Relaxed structures: RuP4

Films of RuP4 were cut with (001) or (010) faces. Each has the bulk's composition, and bare surfaces. The in-plane lattice was held at the bulk's, and all atoms relaxed.

The (010) surface of RuP4 (P-1), 13.2 Å film, relaxed in PBE (VASP):
30
Lattice="7.5745 0.0001 0 -0.0302 4.7413 0 0 0 25.2093" pbc="T T F"
P 4.402 1.348 6.331
P 0.668 3.95 6.682
Ru 6.66 0.754 7.136
P 2.864 4.708 7.424
P 3.962 2.813 8.025
P 0.606 2.081 8.232
P 5.717 4.325 8.741
Ru 2.615 1.335 9.324
P 7.103 3.06 9.901
P 4.64 0.672 10.365
P 1.283 4.456 10.437
P 2.417 2.701 11.264
P 4.299 3.703 11.735
Ru 6.064 2.08 11.76
P 0.304 0.598 12.135
P 7.498 3.362 13.074
Ru 1.738 1.88 13.449
P 3.503 0.257 13.475
P 5.385 1.259 13.945
P 3.162 3.288 14.844
P 6.488 4.245 14.773
P 0.699 0.9 15.309
Ru 5.187 2.625 15.886
P 2.055 4.376 16.468
P 7.195 1.879 16.977
P 3.839 1.147 17.184
P 4.908 3.993 17.785
Ru 1.142 3.206 18.073
P 7.133 0.01 18.527
P 3.399 2.612 18.878
